Relaxed structures: Sc3Ru3Ge2Si

Films of Sc3Ru3Ge2Si with (10-10) faces were cut to different thicknesses. Each has the bulk's composition, and bare surfaces. Indices refer to the conventional cell of the ordered crystal (P-62m). The in-plane lattice was held at the bulk's, and all atoms relaxed.

The (10-10) surface of Sc3Ru3Ge2Si (P-62m), 6.0 Å film, relaxed in r2SCAN:
9
Lattice="3.383 0 0 0 6.9565 0 0 0 17.7627" pbc="T T F"
Ge 1.691 0.131 6.647
Sc 0 4.792 6.61
Ru 1.691 2.593 7.439
Sc 0 0.664 8.881
Si 0 3.427 8.881
Ru 1.691 5.225 8.881
Ru 1.691 2.593 10.323
Ge 1.691 0.131 11.116
Sc 0 4.792 11.153

The (10-10) surface of Sc3Ru3Ge2Si (P-62m), 6.0 Å film, relaxed in PBEsol:
9
Lattice="3.3646 0 0 0 6.9058 0 0 0 17.7627" pbc="T T F"
Sc 0 4.736 6.609
Ge 1.682 0.128 6.663
Ru 1.682 2.576 7.441
Sc 0 0.67 8.881
Si 0 3.418 8.881
Ru 1.682 5.202 8.881
Ru 1.682 2.576 10.322
Ge 1.682 0.128 11.1
Sc 0 4.736 11.154

The (10-10) surface of Sc3Ru3Ge2Si (P-62m), 12.0 Å film, relaxed in r2SCAN:
18
Lattice="3.383 0 0 0 6.9565 0 0 0 23.7433" pbc="T T F"
Ge 1.691 0.114 6.63
Sc 0 4.784 6.582
Ru 1.691 2.589 7.45
Sc 0 0.683 8.813
Ru 1.691 5.211 8.844
Si 0 3.452 8.888
Ru 1.691 2.624 10.379
Ge 1.691 0.015 10.852
Sc 0 4.876 11.251
Sc 0 1.397 12.492
Ge 1.691 3.493 12.892
Ru 1.691 6.102 13.365
Ru 1.691 1.733 14.899
Sc 0 4.162 14.93
Si 0 6.93 14.855
Ru 1.691 6.068 16.293
Ge 1.691 3.592 17.113
Sc 0 1.306 17.161

The (10-10) surface of Sc3Ru3Ge2Si (P-62m), 12.0 Å film, relaxed in PBEsol:
18
Lattice="3.3646 0 0 0 6.9058 0 0 0 23.7433" pbc="T T F"
Sc 0 4.727 6.609
Ge 1.682 0.111 6.669
Ru 1.682 2.568 7.479
Sc 0 0.682 8.836
Si 0 3.435 8.918
Ru 1.682 5.184 8.86
Ru 1.682 2.602 10.398
Ge 1.682 0.016 10.857
Sc 0 4.846 11.261
Sc 0 1.393 12.482
Ge 1.682 3.469 12.886
Ru 1.682 6.054 13.345
Si 0 6.888 14.826
Ru 1.682 1.731 14.884
Sc 0 4.135 14.907
Ru 1.682 6.02 16.264
Sc 0 1.274 17.134
Ge 1.682 3.564 17.074

The (10-10) surface of Sc3Ru3Ge2Si (P-62m), 17.9 Å film, relaxed in r2SCAN:
27
Lattice="3.383 0 0 0 6.9565 0 0 0 29.7238" pbc="T T F"
Ge 1.691 0.106 6.601
Sc 0 4.775 6.555
Ru 1.691 2.587 7.426
Sc 0 0.677 8.782
Ru 1.691 5.205 8.823
Si 0 3.445 8.863
Ru 1.691 2.619 10.353
Ge 1.691 0.013 10.828
Sc 0 4.872 11.222
Sc 0 1.39 12.465
Ge 1.691 3.488 12.854
Ru 1.691 6.109 13.372
Si 0 0.012 14.862
Ru 1.691 1.73 14.862
Sc 0 4.207 14.862
Ru 1.691 6.109 16.352
Ge 1.691 3.488 16.87
Sc 0 1.39 17.259
Sc 0 4.872 18.502
Ge 1.691 0.013 18.896
Ru 1.691 2.619 19.371
Sc 0 0.677 20.942
Si 0 3.445 20.861
Ru 1.691 5.205 20.901
Ru 1.691 2.587 22.298
Ge 1.691 0.106 23.123
Sc 0 4.775 23.169

The (10-10) surface of Sc3Ru3Ge2Si (P-62m), 17.9 Å film, relaxed in PBEsol:
27
Lattice="3.3646 0 0 0 6.9058 0 0 0 29.7238" pbc="T T F"
Sc 0 4.719 6.606
Ge 1.682 0.102 6.663
Ru 1.682 2.564 7.478
Sc 0 0.674 8.828
Si 0 3.428 8.916
Ru 1.682 5.177 8.862
Ru 1.682 2.596 10.395
Ge 1.682 0.013 10.857
Sc 0 4.843 11.256
Sc 0 1.383 12.479
Ge 1.682 3.464 12.87
Ru 1.682 6.062 13.376
Si 0 0.013 14.862
Ru 1.682 1.726 14.862
Sc 0 4.173 14.862
Ru 1.682 6.062 16.347
Ge 1.682 3.464 16.854
Sc 0 1.383 17.245
Sc 0 4.843 18.468
Ge 1.682 0.013 18.867
Ru 1.682 2.596 19.329
Si 0 3.428 20.808
Sc 0 0.674 20.896
Ru 1.682 5.177 20.861
Ru 1.682 2.564 22.246
Ge 1.682 0.102 23.061
Sc 0 4.719 23.118
